Relaxed structures: CoAg

In CoAg, the spins of the Co atoms were started parallel, alternating in sign from one plane of Co to the next, or absent. Indices refer to the conventional cell of the ordered crystal (R-3m). On the cubic axes of the simpler crystal in which Co and Ag aren't told apart, (0001) is of the type {111}, (11-20) is of the type {110} and (10-11) is of the type {311}. The atoms, the lattice and the sizes of the moments relaxed in each state.

CoAg (R-3m), spins ferromagnetic, relaxed in PBEsol (VASP):
{"group": "R-3m", "cell": {"a": 2.671, "c": 13.317}, "sites": [["Ag", "3a", 0, 0, 0], ["Co", "3b", 0, 0, 0.5]]}

CoAg (R-3m), spins alternating (0001) planes, relaxed in PBEsol (VASP):
{"group": "R-3m", "cell": {"a": 2.673, "c": 13.322}, "sites": [["Ag", "3a", 0, 0, 0], ["Co", "3b", 0, 0, 0.5]]}

CoAg (started in R-3m), spins alternating (11-20) planes, relaxed in PBEsol (VASP):
{"group": "C2/m", "cell": {"a": 4.733, "b": 2.616, "c": 4.716, "beta": 111.15}, "sites": [["Ag", "2a", 0, 0, 0], ["Co", "2d", 0, 0.5, 0.5]]}

CoAg (started in R-3m), spins alternating (10-11) planes, relaxed in PBEsol (VASP):
{"group": "C2/m", "cell": {"a": 4.734, "b": 2.626, "c": 4.708, "beta": 111.07}, "sites": [["Ag", "2a", 0, 0, 0], ["Co", "2d", 0, 0.5, 0.5]]}

CoAg (R-3m), no spin, relaxed in PBEsol (VASP):
{"group": "R-3m", "cell": {"a": 2.659, "c": 13.067}, "sites": [["Ag", "3a", 0, 0, 0], ["Co", "3b", 0, 0, 0.5]]}
